Relaxed structures from a DFT study of Ta on Ge's site in GeSe2 (I-42d)

They can include metastable forms and reference structures, such as a clean host or a free molecule. Learned potentials proposed many of the starting structures, and made any amorphous part.

A periodic cell (Ge15Se32Ta, charge +1), relaxed in HSE06:
48
Lattice="-11.5864 0 0 0 -11.5864 0 -5.7932 -5.7932 9.6418" pbc="T T T"
Ge -5.796 -11.58 0.02
Ge -5.796 -5.788 0.002
Ta -0.004 -0.016 0.006
Se -10.157 -10.088 1.2
Se -4.359 -10.146 1.219
Se -1.439 -7.254 1.175
Se -7.218 -7.249 1.2
Se -10.151 -4.357 1.181
Se -4.368 -4.338 1.203
Se -1.446 -1.517 1.207
Se -7.227 -1.444 1.208
Ge -5.786 -8.68 2.409
Ge -5.797 -2.896 2.408
Ge -11.609 -8.619 2.459
Ge -11.575 -2.989 2.453
Se -10.166 -13.072 3.597
Se -4.355 -13.05 3.619
Se -13.001 -10.104 3.635
Se -7.226 -10.1 3.633
Se -4.327 -7.259 3.608
Se -10.137 -7.228 3.642
Se -13.08 -4.366 3.621
Se -7.248 -4.315 3.617
Ge -8.685 -14.465 4.815
Ge -2.909 -14.477 4.814
Ge -14.482 -8.688 4.825
Ge -8.687 -8.685 4.824
Se -13.052 -13.055 6.022
Se -7.264 -13.025 6.017
Se -4.318 -10.152 6.009
Se -10.121 -10.128 6.02
Se -13.005 -7.261 6.012
Se -7.274 -7.209 6.02
Se -4.314 -4.375 6.014
Se -10.15 -4.303 6.009
Ge -14.477 -11.597 7.221
Ge -8.698 -11.579 7.224
Ge -14.4 -5.771 7.172
Ge -8.762 -5.799 7.18
Se -13.03 -15.941 8.449
Se -7.272 -15.944 8.427
Se -15.935 -13.018 8.423
Se -10.131 -13 8.443
Se -13.041 -10.168 8.431
Se -7.232 -10.159 8.418
Se -15.858 -7.221 8.447
Se -10.132 -7.212 8.457
Ge -5.796 -11.592 9.619

A periodic cell (Ge15Se32Ta, net moment 1 μB), relaxed in HSE06:
48
Lattice="-11.5864 0 0 0 -11.5864 0 -5.7932 -5.7932 9.6418" pbc="T T T"
Ge -5.79 -11.573 0.031
Ta -0.002 -11.588 0.005
Ge -5.791 -5.787 0.001
Se -10.138 -10.097 1.246
Se -4.35 -10.148 1.243
Se -7.208 -7.253 1.2
Se -1.425 -7.222 1.189
Se -10.155 -4.36 1.18
Se -4.37 -4.331 1.202
Se -1.456 -1.504 1.236
Se -7.227 -1.435 1.225
Ge -5.774 -8.676 2.425
Ge -11.557 -8.602 2.434
Ge -11.612 -2.982 2.42
Ge -5.8 -2.893 2.418
Se -10.161 -13.094 3.57
Se -4.349 -13.068 3.636
Se -12.993 -10.07 3.607
Se -4.324 -7.249 3.623
Se -7.24 -4.318 3.63
Se -7.212 -10.081 3.661
Se -10.119 -7.19 3.662
Se -13.047 -4.383 3.662
Ge -8.706 -14.475 4.812
Ge -14.459 -8.681 4.821
Ge -8.69 -8.657 4.831
Ge -14.479 -2.912 4.824
Se -13.041 -13.042 6.01
Se -7.277 -13.015 5.993
Se -4.305 -10.151 5.995
Se -10.126 -10.12 6.011
Se -12.978 -7.253 5.976
Se -7.29 -7.203 6.05
Se -4.279 -4.374 6.047
Se -10.172 -4.31 5.989
Ge -14.474 -11.598 7.209
Ge -8.695 -11.567 7.209
Ge -14.386 -5.813 7.206
Ge -8.757 -5.753 7.209
Se -7.276 -15.918 8.407
Se -15.937 -13.017 8.405
Se -10.124 -12.991 8.437
Se -13.042 -10.171 8.433
Se -7.226 -10.15 8.4
Se -15.879 -7.225 8.391
Se -13.01 -15.941 8.451
Se -10.143 -7.197 8.454
Ge -5.792 -11.585 9.61

A periodic cell (Ge15Se32Ta, charge -1), relaxed in HSE06:
48
Lattice="-11.5864 0 0 0 -11.5864 0 -5.7932 -5.7932 9.6418" pbc="T T T"
Ge -5.781 -11.541 0.016
Ge -5.78 -5.701 0.051
Se -1.284 -1.419 0.986
Se -1.427 -7.234 1.094
Se -10.111 -10.017 1.157
Se -4.383 -10.031 1.184
Se -7.242 -7.185 1.194
Se -10.146 -4.455 1.203
Se -4.319 -4.318 1.274
Se -7.129 -1.398 1.3
Ge -11.614 -2.938 2.338
Ge -11.615 -8.631 2.37
Ge -5.825 -8.62 2.413
Ge -5.643 -2.776 2.521
Se -10.07 -13.072 3.437
Se -13.022 -10.108 3.549
Se -4.154 -12.988 3.634
Se -10.204 -7.232 3.648
Se -4.299 -7.225 3.559
Se -7.235 -10.047 3.671
Se -7.134 -4.251 3.653
Se -13.01 -4.199 3.67
Ge -2.87 -8.669 4.773
Ge -8.734 -8.648 4.848
Ge -8.709 -2.88 4.757
Ge -14.551 -14.538 5.178
Se -12.958 -12.765 5.861
Se -13.063 -7.14 5.897
Se -10.207 -4.341 5.868
Se -7.306 -13.055 6.032
Se -10.149 -10.134 6.015
Se -7.298 -7.173 6.037
Se -4.28 -10.022 6.07
Se -4.92 -4.956 6.952
Ge -8.703 -11.567 7.219
Ge -14.369 -11.499 7.185
Ge -8.806 -5.724 7.162
Ge -14.509 -6.061 7.428
Se -15.868 -12.985 8.288
Se -13.046 -16.019 8.364
Se -7.191 -10.153 8.363
Se -10.167 -7.184 8.411
Se -10.129 -12.943 8.494
Se -13.035 -10.069 8.523
Se -7.588 -15.916 8.64
Se -15.544 -7.491 9.008
Ta -5.609 -5.682 9.318
Ge -5.745 -11.608 9.545

A periodic cell (Ge15Se32Ta, charge -2, net moment 1 μB), relaxed in HSE06:
48
Lattice="-11.5864 0 0 0 -11.5864 0 -5.7932 -5.7932 9.6418" pbc="T T T"
Ge -5.792 -11.553 0.02
Ge -5.777 -5.703 0.045
Se -1.305 -1.44 0.946
Se -10.109 -10.03 1.119
Se -1.405 -7.231 1.117
Se -4.394 -10.033 1.179
Se -7.235 -7.189 1.185
Se -10.161 -4.467 1.249
Se -4.333 -4.318 1.285
Se -7.135 -1.402 1.32
Ge -11.653 -2.912 2.331
Ge -11.563 -8.644 2.365
Ge -5.837 -8.636 2.417
Ge -5.649 -2.769 2.539
Se -10.082 -13.072 3.441
Se -13.032 -10.099 3.513
Se -4.151 -12.985 3.639
Se -4.317 -7.238 3.56
Se -7.248 -10.047 3.687
Se -10.186 -7.214 3.672
Se -13.007 -4.196 3.693
Se -7.13 -4.247 3.681
Ge -2.857 -8.674 4.755
Ge -8.725 -2.878 4.768
Ge -8.725 -8.621 4.872
Ge -14.539 -14.53 5.198
Se -13.044 -7.141 5.837
Se -12.935 -12.759 5.884
Se -10.207 -4.337 5.883
Se -7.318 -13.007 5.992
Se -10.142 -10.12 6.028
Se -4.269 -10.04 6.043
Se -7.311 -7.158 6.086
Se -4.888 -4.958 6.931
Ge -8.698 -11.555 7.229
Ge -14.362 -11.493 7.186
Ge -8.81 -5.691 7.234
Ge -14.507 -6.116 7.427
Se -15.868 -12.977 8.284
Se -13.062 -16.047 8.372
Se -7.189 -10.148 8.381
Se -10.208 -7.199 8.401
Se -10.117 -12.947 8.501
Se -13.037 -10.061 8.535
Se -7.563 -15.832 8.569
Se -15.556 -7.576 8.916
Ta -5.601 -5.712 9.283
Ge -17.325 -11.606 9.563

A periodic cell (Ge15Se32Ta, charge -3), relaxed in HSE06:
48
Lattice="-11.5864 0 0 0 -11.5864 0 -5.7932 -5.7932 9.6418" pbc="T T T"
Ge -5.787 -5.7 0.033
Se -9.975 -10.258 0.803
Se -1.264 -1.469 0.927
Se -4.435 -10.024 1.17
Se -1.365 -7.259 1.212
Se -7.265 -7.175 1.158
Se -10.155 -4.451 1.25
Se -4.352 -4.316 1.292
Se -7.154 -1.389 1.313
Ge -11.621 -2.891 2.34
Ge -11.353 -8.701 2.413
Ge -5.892 -8.636 2.408
Ge -5.664 -2.756 2.538
Se -13.133 -10.084 3.449
Se -10.071 -13.035 3.461
Se -4.159 -12.963 3.618
Se -4.397 -7.255 3.579
Se -7.352 -10 3.662
Se -12.98 -4.166 3.71
Se -7.162 -4.228 3.679
Se -10.185 -7.047 3.907
Ge -2.924 -8.738 4.717
Ge -8.712 -14.418 4.796
Ge -8.735 -8.519 4.936
Ge -14.525 -14.496 5.196
Se -13.1 -7.184 5.774
Se -12.934 -12.738 5.925
Se -7.287 -12.978 6.016
Se -10.129 -10.104 6.037
Se -10.18 -4.238 5.983
Se -4.336 -10.081 6.055
Se -7.255 -7.155 6.189
Se -4.863 -4.992 6.789
Ge -14.397 -11.481 7.203
Ge -8.695 -11.535 7.246
Ge -8.762 -5.649 7.271
Ge -14.531 -6.175 7.385
Se -13.053 -16.099 8.288
Se -15.875 -12.96 8.34
Se -7.195 -10.144 8.412
Se -10.183 -7.179 8.398
Se -10.113 -12.943 8.507
Se -13.049 -10.046 8.541
Se -7.519 -15.841 8.674
Se -15.557 -7.73 8.784
Ta -5.557 -5.79 9.142
Ge -11.598 -17.35 9.641
Ge -5.787 -11.623 9.633

A periodic cell (Ge15Se32Ta, charge -4, net moment 1 μB), relaxed in HSE06:
48
Lattice="-11.5864 0 0 0 -11.5864 0 -5.7932 -5.7932 9.6418" pbc="T T T"
Ge -0.057 -5.864 0.044
Ge -5.695 -5.643 0.081
Se -4.443 -9.92 0.922
Se -1.251 -1.402 0.894
Se -7.21 -7.143 1.122
Se -10.156 -9.985 1.161
Se -1.419 -7.297 1.262
Se -10.256 -4.459 1.312
Se -4.322 -4.32 1.417
Se -7.067 -1.391 1.359
Ge -5.867 -8.665 2.325
Ge -11.707 -2.861 2.374
Ge -11.618 -8.682 2.794
Ge -5.573 -2.675 2.795
Se -3.829 -12.469 3.341
Se -13.534 -10.599 3.302
Se -10.131 -13.052 3.509
Se -9.811 -7.008 3.47
Se -7.343 -4.318 3.53
Se -7.241 -10.054 3.647
Se -4.34 -7.392 3.57
Se -13.137 -4.009 3.79
Ge -2.966 -9.007 4.668
Ge -8.632 -8.499 4.8
Ge -8.771 -2.938 4.754
Ge -3.138 -14.131 5.051
Se -13.047 -7.438 5.58
Se -7.308 -13.039 5.922
Se -10.078 -10.032 5.93
Se -10.222 -4.299 6.022
Se -12.952 -12.782 6.141
Se -4.364 -10.051 6.244
Se -7.215 -7.163 6.155
Se -4.781 -4.981 6.933
Ge -8.661 -11.511 7.136
Ge -8.753 -5.707 7.247
Ge -14.455 -6.311 7.286
Ge -14.401 -11.461 7.354
Se -13.031 -16.208 8.189
Se -15.884 -12.964 8.45
Se -10.1 -12.872 8.398
Se -7.183 -10.162 8.389
Se -10.149 -7.245 8.389
Se -7.512 -15.876 8.599
Se -13.045 -10.012 8.658
Se -15.498 -7.614 8.947
Ta -17.036 -5.695 9.288
Ge -11.586 -5.818 9.606

A periodic cell (Ge15Se32Ta, charge -5), relaxed in HSE06:
48
Lattice="-11.5864 0 0 0 -11.5864 0 -5.7932 -5.7932 9.6418" pbc="T T T"
Ge -11.601 -5.893 0.069
Ge -5.676 -5.646 0.102
Se -1.269 -1.426 0.862
Se -4.518 -9.931 0.966
Se -10.086 -10.1 1.097
Se -7.196 -7.113 1.171
Se -1.38 -7.278 1.302
Se -10.234 -4.434 1.298
Se -4.326 -4.292 1.428
Se -7.119 -1.367 1.36
Ge -11.706 -2.838 2.34
Ge -5.889 -8.666 2.389
Ge -5.628 -2.659 2.764
Ge -11.607 -8.677 2.947
Se -1.924 -10.68 3.138
Se -3.875 -12.542 3.328
Se -10.134 -13.043 3.517
Se -9.708 -7.004 3.468
Se -4.311 -7.444 3.62
Se -7.346 -4.318 3.566
Se -7.248 -10.058 3.729
Se -13.1 -4.022 3.773
Ge -2.831 -9.093 4.572
Ge -8.806 -2.951 4.772
Ge -8.614 -8.484 4.864
Ge -3.08 -14.155 5.051
Se -12.687 -7.695 5.168
Se -7.332 -13.084 5.962
Se -10.081 -10.003 6.013
Se -12.926 -12.741 6.104
Se -10.254 -4.299 6.051
Se -4.261 -10.024 6.206
Se -7.22 -7.128 6.224
Se -4.954 -4.716 7.014
Ge -14.594 -6.19 7.079
Ge -8.645 -11.509 7.16
Ge -8.809 -5.715 7.311
Ge -14.372 -11.456 7.358
Se -13.143 -16.1 8.229
Se -10.308 -7.23 8.348
Se -10.067 -12.871 8.441
Se -7.127 -10.193 8.388
Se -15.829 -12.974 8.463
Se -13.012 -10.01 8.666
Se -7.689 -15.963 8.81
Se -15.541 -7.573 8.871
Ta -17.004 -5.69 9.231
Ge -11.711 -5.746 9.562

A periodic cell (Ge15Se32Ta, charge -3, net moment 2 μB), relaxed in HSE06:
48
Lattice="-11.5864 0 0 0 -11.5864 0 -5.7932 -5.7932 9.6418" pbc="T T T"
Ge -5.782 -5.706 0.084
Se -1.313 -1.37 0.993
Se -10.065 -10.059 1.055
Se -4.401 -10 1.126
Se -1.414 -7.224 1.115
Se -7.261 -7.179 1.216
Se -10.19 -4.465 1.276
Se -4.323 -4.322 1.317
Se -7.111 -1.387 1.309
Ge -11.512 -8.654 2.326
Ge -11.699 -2.883 2.316
Ge -5.868 -8.675 2.414
Ge -5.635 -2.745 2.549
Se -10.087 -13.067 3.423
Se -13.058 -10.122 3.416
Se -4.335 -7.284 3.551
Se -4.156 -12.961 3.675
Se -7.29 -10.063 3.703
Se -10.169 -7.197 3.713
Se -13.018 -4.163 3.732
Se -7.141 -4.215 3.675
Ge -14.412 -8.708 4.708
Ge -8.747 -14.447 4.77
Ge -8.724 -8.604 4.901
Ge -14.525 -14.489 5.25
Se -13.013 -7.174 5.772
Se -12.906 -12.716 5.912
Se -10.205 -4.338 5.877
Se -7.329 -13.02 6.025
Se -4.253 -10.03 6.039
Se -10.156 -10.108 6.052
Se -7.267 -7.162 6.087
Se -4.902 -4.988 6.892
Ge -14.358 -11.467 7.207
Ge -8.71 -11.546 7.243
Ge -8.764 -5.666 7.231
Ge -14.534 -6.202 7.382
Se -13.076 -16.098 8.306
Se -15.871 -12.958 8.286
Se -10.219 -7.197 8.33
Se -7.187 -10.136 8.37
Se -10.11 -12.938 8.537
Se -13.051 -10.052 8.598
Se -7.644 -15.879 8.707
Se -15.505 -7.649 8.929
Ta -17.121 -5.732 9.221
Ge -11.573 -17.345 9.61
Ge -5.756 -11.598 9.573

A periodic cell (Ge15Se32Ta, charge +1), relaxed in DD-RSH-CAM:
48
Lattice="-11.5864 0 0 0 -11.5864 0 -5.7932 -5.7932 9.6418" pbc="T T T"
Ge -5.795 -11.58 0.021
Ge -5.795 -5.789 0.002
Ta -11.588 -0.016 0.005
Se -10.16 -10.088 1.206
Se -4.364 -10.145 1.22
Se -1.433 -7.253 1.176
Se -7.214 -7.249 1.199
Se -10.161 -4.358 1.183
Se -4.375 -4.338 1.204
Se -1.445 -1.516 1.209
Se -7.224 -1.444 1.206
Ge -5.786 -8.679 2.409
Ge -5.798 -2.894 2.407
Ge -11.609 -8.618 2.46
Ge -11.576 -2.987 2.455
Se -10.165 -13.077 3.599
Se -4.354 -13.056 3.619
Se -13.001 -10.101 3.633
Se -7.226 -10.095 3.631
Se -4.326 -7.265 3.61
Se -10.135 -7.232 3.641
Se -13.079 -4.364 3.621
Se -7.247 -4.311 3.616
Ge -8.684 -14.466 4.815
Ge -14.481 -8.691 4.824
Ge -8.687 -8.686 4.824
Ge -2.907 -2.892 4.813
Se -13.059 -13.054 6.023
Se -7.27 -13.025 6.019
Se -4.315 -10.15 6.011
Se -10.117 -10.128 6.02
Se -13.013 -7.262 6.013
Se -7.28 -7.209 6.021
Se -4.31 -4.374 6.012
Se -10.147 -4.302 6.008
Ge -14.477 -11.595 7.222
Ge -8.698 -11.578 7.225
Ge -14.4 -5.769 7.171
Ge -8.763 -5.797 7.179
Se -7.272 -15.948 8.423
Se -15.934 -13.016 8.421
Se -10.13 -12.996 8.442
Se -13.04 -10.173 8.432
Se -7.232 -10.162 8.419
Se -15.856 -7.218 8.442
Se -13.03 -15.946 8.451
Se -10.131 -7.207 8.456
Ge -5.796 -11.593 9.617

A periodic cell (Ge15Se32Ta, net moment 1 μB), relaxed in DD-RSH-CAM:
48
Lattice="-11.5864 0 0 0 -11.5864 0 -5.7932 -5.7932 9.6418" pbc="T T T"
Ge -5.791 -11.576 0.025
Ta -0.006 -11.588 0.005
Se -4.362 -10.149 1.239
Se -7.194 -7.253 1.201
Se -1.418 -7.223 1.19
Se -10.151 -4.362 1.184
Se -4.378 -4.332 1.206
Se -1.457 -1.503 1.243
Se -7.222 -1.434 1.222
Se -10.142 -10.096 1.251
Ge -5.772 -8.677 2.431
Ge -11.556 -8.601 2.435
Ge -11.615 -2.985 2.415
Ge -5.802 -2.891 2.42
Se -10.163 -13.108 3.568
Se -4.348 -13.071 3.635
Se -12.991 -10.059 3.614
Se -4.325 -7.246 3.625
Se -7.24 -4.317 3.628
Se -7.211 -10.082 3.66
Se -10.12 -7.194 3.666
Se -13.048 -4.374 3.664
Ge -8.699 -14.474 4.812
Ge -14.464 -8.68 4.824
Ge -8.691 -8.662 4.827
Ge -14.478 -2.908 4.826
Se -13.041 -13.041 6.012
Se -7.28 -13.014 5.998
Se -4.308 -10.152 5.993
Se -10.126 -10.118 6.01
Se -12.979 -7.255 5.972
Se -7.303 -7.202 6.046
Se -4.27 -4.375 6.047
Se -10.162 -4.308 5.988
Ge -14.479 -11.599 7.204
Ge -8.697 -11.565 7.208
Ge -14.383 -5.816 7.203
Ge -8.757 -5.751 7.212
Se -13.011 -15.945 8.448
Se -7.275 -15.916 8.4
Se -15.938 -13.01 8.41
Se -10.124 -12.988 8.433
Se -13.044 -10.183 8.43
Se -7.226 -10.157 8.402
Se -15.877 -7.219 8.387
Se -10.141 -7.197 8.452
Ge -11.582 -11.58 9.641
Ge -5.791 -11.582 9.616

A periodic cell (Ge15Se32Ta, charge -1), relaxed in DD-RSH-CAM:
48
Lattice="-11.5864 0 0 0 -11.5864 0 -5.7932 -5.7932 9.6418" pbc="T T T"
Ge -5.78 -11.542 0.013
Ge -5.78 -5.701 0.043
Se -1.28 -1.422 0.984
Se -1.416 -7.236 1.094
Se -10.113 -10.015 1.161
Se -4.392 -10.031 1.184
Se -7.229 -7.185 1.195
Se -10.158 -4.454 1.202
Se -4.333 -4.318 1.274
Se -7.122 -1.398 1.297
Ge -11.612 -2.933 2.34
Ge -11.613 -8.631 2.375
Ge -5.824 -8.621 2.419
Ge -5.646 -2.776 2.524
Se -10.069 -13.07 3.438
Se -13.023 -10.105 3.546
Se -4.156 -12.989 3.631
Se -10.204 -7.23 3.649
Se -4.302 -7.223 3.561
Se -7.235 -10.048 3.67
Se -7.132 -4.252 3.655
Se -13.007 -4.2 3.666
Ge -2.871 -8.668 4.766
Ge -8.733 -8.647 4.84
Ge -8.708 -2.881 4.751
Ge -14.547 -14.538 5.168
Se -12.965 -12.764 5.866
Se -13.075 -7.139 5.898
Se -10.199 -4.34 5.866
Se -7.318 -13.054 6.032
Se -10.137 -10.133 6.015
Se -7.309 -7.171 6.036
Se -4.269 -10.022 6.069
Se -4.918 -4.959 6.957
Ge -8.703 -11.566 7.226
Ge -14.37 -11.499 7.192
Ge -8.81 -5.725 7.165
Ge -14.508 -6.06 7.433
Se -15.868 -12.986 8.288
Se -13.048 -16.02 8.369
Se -7.192 -10.152 8.365
Se -10.168 -7.185 8.412
Se -10.129 -12.944 8.493
Se -13.036 -10.066 8.522
Se -7.587 -15.924 8.639
Se -15.541 -7.49 9.008
Ta -5.603 -5.683 9.32
Ge -5.745 -11.609 9.539

A periodic cell (Ge15Se32Ta, charge -2, net moment 1 μB), relaxed in DD-RSH-CAM:
48
Lattice="-11.5864 0 0 0 -11.5864 0 -5.7932 -5.7932 9.6418" pbc="T T T"
Ge -5.792 -11.552 0.021
Ge -5.779 -5.702 0.048
Se -1.299 -1.435 0.955
Se -10.121 -10.031 1.115
Se -1.403 -7.239 1.108
Se -4.397 -10.033 1.178
Se -7.234 -7.192 1.184
Se -10.165 -4.468 1.24
Se -4.332 -4.318 1.279
Se -7.131 -1.401 1.319
Ge -11.652 -2.912 2.326
Ge -11.564 -8.648 2.357
Ge -5.836 -8.637 2.415
Ge -5.648 -2.77 2.532
Se -10.081 -13.079 3.439
Se -13.029 -10.088 3.517
Se -4.149 -12.996 3.635
Se -4.316 -7.244 3.561
Se -7.248 -10.036 3.691
Se -10.191 -7.228 3.671
Se -13.008 -4.187 3.691
Se -7.128 -4.234 3.686
Ge -14.443 -8.672 4.761
Ge -8.729 -2.877 4.774
Ge -8.727 -8.621 4.877
Ge -14.538 -14.532 5.199
Se -13.048 -7.138 5.841
Se -12.938 -12.761 5.88
Se -10.206 -4.34 5.884
Se -7.316 -13.003 5.986
Se -10.142 -10.119 6.031
Se -4.268 -10.044 6.038
Se -7.313 -7.157 6.083
Se -4.884 -4.954 6.943
Ge -8.698 -11.556 7.224
Ge -14.359 -11.492 7.181
Ge -8.808 -5.691 7.235
Ge -14.509 -6.117 7.43
Se -15.864 -12.967 8.281
Se -13.069 -16.051 8.379
Se -7.189 -10.153 8.378
Se -10.204 -7.194 8.405
Se -10.117 -12.937 8.501
Se -13.041 -10.065 8.539
Se -7.561 -15.845 8.569
Se -15.55 -7.564 8.928
Ta -5.602 -5.719 9.282
Ge -17.326 -11.609 9.559

A periodic cell (Ge15Se32Ta, charge -3), relaxed in DD-RSH-CAM:
48
Lattice="-11.5864 0 0 0 -11.5864 0 -5.7932 -5.7932 9.6418" pbc="T T T"
Ge -5.788 -5.699 0.032
Se -9.987 -10.242 0.814
Se -1.256 -1.476 0.923
Se -4.443 -10.025 1.166
Se -1.353 -7.262 1.205
Se -7.256 -7.175 1.161
Se -10.169 -4.451 1.252
Se -4.361 -4.315 1.293
Se -7.149 -1.39 1.309
Ge -11.621 -2.886 2.345
Ge -11.358 -8.702 2.411
Ge -5.89 -8.637 2.41
Ge -5.666 -2.755 2.538
Se -13.124 -10.082 3.449
Se -10.07 -13.033 3.463
Se -4.16 -12.969 3.617
Se -4.398 -7.254 3.579
Se -7.354 -9.996 3.659
Se -12.978 -4.167 3.708
Se -7.158 -4.227 3.68
Se -10.189 -7.062 3.9
Ge -2.921 -8.735 4.71
Ge -8.711 -14.418 4.79
Ge -8.733 -8.522 4.936
Ge -14.519 -14.496 5.192
Se -13.11 -7.183 5.778
Se -12.939 -12.733 5.927
Se -7.297 -12.977 6.013
Se -10.121 -10.104 6.04
Se -10.17 -4.244 5.975
Se -4.322 -10.077 6.053
Se -7.265 -7.153 6.189
Se -4.862 -4.994 6.794
Ge -14.397 -11.48 7.209
Ge -8.693 -11.535 7.251
Ge -8.767 -5.651 7.276
Ge -14.534 -6.174 7.393
Se -13.061 -16.1 8.297
Se -15.872 -12.961 8.339
Se -7.195 -10.143 8.414
Se -10.184 -7.181 8.401
Se -10.115 -12.939 8.507
Se -13.048 -10.047 8.543
Se -7.52 -15.846 8.667
Se -15.555 -7.729 8.784
Ta -5.553 -5.786 9.147
Ge -11.599 -17.352 9.637
Ge -5.783 -11.623 9.625

A periodic cell (Ge15Se32Ta, charge -4, net moment 1 μB), relaxed in DD-RSH-CAM:
48
Lattice="-11.5864 0 0 0 -11.5864 0 -5.7932 -5.7932 9.6418" pbc="T T T"
Ge -0.058 -5.867 0.036
Ge -5.696 -5.643 0.074
Se -4.46 -9.915 0.914
Se -1.24 -1.403 0.906
Se -7.203 -7.151 1.11
Se -10.158 -9.993 1.171
Se -1.417 -7.288 1.258
Se -10.269 -4.465 1.311
Se -4.325 -4.322 1.409
Se -7.052 -1.395 1.363
Ge -5.867 -8.662 2.325
Ge -11.706 -2.864 2.38
Ge -11.613 -8.68 2.777
Ge -5.567 -2.681 2.797
Se -3.831 -12.46 3.343
Se -13.539 -10.589 3.31
Se -10.127 -13.059 3.511
Se -9.818 -7.019 3.481
Se -7.336 -4.308 3.546
Se -4.344 -7.395 3.578
Se -7.232 -10.048 3.652
Se -13.142 -4.01 3.786
Ge -2.972 -9.003 4.678
Ge -8.635 -8.506 4.802
Ge -8.764 -2.933 4.763
Ge -3.141 -14.128 5.039
Se -13.063 -7.435 5.615
Se -7.307 -13.032 5.929
Se -10.081 -10.036 5.928
Se -10.213 -4.3 6.021
Se -12.966 -12.783 6.146
Se -7.213 -7.173 6.143
Se -4.369 -10.059 6.24
Se -4.773 -4.985 6.918
Ge -8.662 -11.507 7.135
Ge -8.742 -5.71 7.235
Ge -14.46 -6.307 7.29
Ge -14.409 -11.462 7.356
Se -13.029 -16.218 8.185
Se -10.098 -12.864 8.395
Se -7.188 -10.164 8.391
Se -10.138 -7.233 8.392
Se -15.883 -12.967 8.453
Se -7.508 -15.871 8.573
Se -13.046 -10.017 8.653
Se -15.486 -7.6 8.948
Ta -17.045 -5.69 9.286
Ge -11.586 -5.822 9.606

A periodic cell (Ge15Se32Ta, charge -5), relaxed in DD-RSH-CAM:
48
Lattice="-11.5864 0 0 0 -11.5864 0 -5.7932 -5.7932 9.6418" pbc="T T T"
Ge -11.599 -5.885 0.073
Ge -5.679 -5.645 0.111
Se -1.272 -1.429 0.859
Se -4.51 -9.941 0.972
Se -10.094 -10.085 1.095
Se -7.194 -7.109 1.188
Se -1.37 -7.284 1.304
Se -10.23 -4.43 1.3
Se -4.327 -4.289 1.43
Se -7.121 -1.365 1.356
Ge -11.7 -2.833 2.333
Ge -5.882 -8.669 2.387
Ge -5.626 -2.652 2.755
Ge -11.612 -8.69 2.945
Se -1.924 -10.683 3.137
Se -3.871 -12.552 3.323
Se -10.134 -13.046 3.517
Se -9.719 -7.007 3.466
Se -4.308 -7.448 3.618
Se -7.343 -4.311 3.56
Se -7.251 -10.055 3.72
Se -13.099 -4.005 3.767
Ge -2.827 -9.093 4.569
Ge -8.808 -2.955 4.768
Ge -8.613 -8.48 4.857
Ge -3.083 -14.153 5.054
Se -12.692 -7.683 5.164
Se -7.342 -13.08 5.953
Se -10.069 -10 6.006
Se -10.251 -4.307 6.046
Se -12.926 -12.737 6.1
Se -4.25 -10.018 6.21
Se -7.231 -7.125 6.227
Se -4.953 -4.72 7.035
Ge -14.598 -6.194 7.093
Ge -8.647 -11.511 7.161
Ge -8.818 -5.717 7.316
Ge -14.369 -11.455 7.358
Se -13.147 -16.105 8.234
Se -10.074 -12.866 8.445
Se -7.119 -10.197 8.375
Se -10.309 -7.232 8.357
Se -15.832 -12.964 8.465
Se -13.016 -10.017 8.673
Se -7.683 -15.972 8.805
Se -15.546 -7.586 8.87
Ta -16.999 -5.693 9.237
Ge -11.709 -5.747 9.564

A periodic cell (Ge15Se32Ta, charge -3, net moment 2 μB), relaxed in DD-RSH-CAM:
48
Lattice="-11.5864 0 0 0 -11.5864 0 -5.7932 -5.7932 9.6418" pbc="T T T"
Ge -5.78 -5.706 0.069
Se -1.301 -1.379 0.997
Se -10.083 -10.048 1.07
Se -4.416 -10 1.127
Se -1.396 -7.229 1.113
Se -7.241 -7.181 1.213
Se -10.2 -4.467 1.274
Se -4.341 -4.32 1.314
Se -7.097 -1.39 1.312
Ge -11.513 -8.656 2.33
Ge -11.695 -2.881 2.32
Ge -5.869 -8.677 2.423
Ge -5.634 -2.745 2.559
Se -10.087 -13.062 3.424
Se -13.05 -10.116 3.422
Se -4.34 -7.282 3.553
Se -4.156 -12.959 3.675
Se -7.29 -10.066 3.706
Se -10.187 -7.203 3.713
Se -13.01 -4.162 3.733
Se -7.136 -4.219 3.678
Ge -2.826 -8.702 4.704
Ge -8.747 -2.864 4.759
Ge -8.727 -8.605 4.891
Ge -14.519 -14.487 5.242
Se -13.035 -7.161 5.782
Se -12.912 -12.709 5.91
Se -10.191 -4.343 5.875
Se -7.349 -13.018 6.021
Se -10.142 -10.111 6.05
Se -4.239 -10.036 6.03
Se -7.283 -7.16 6.081
Se -4.896 -4.996 6.881
Ge -14.353 -11.465 7.213
Ge -8.764 -5.666 7.24
Ge -8.709 -11.546 7.254
Ge -14.542 -6.202 7.393
Se -13.084 -16.103 8.307
Se -15.868 -12.956 8.284
Se -10.22 -7.196 8.332
Se -7.188 -10.133 8.373
Se -10.107 -12.945 8.538
Se -13.051 -10.045 8.6
Se -7.645 -15.873 8.697
Se -15.488 -7.652 8.929
Ta -5.535 -5.733 9.214
Ge -11.577 -17.346 9.606
Ge -5.753 -11.597 9.564
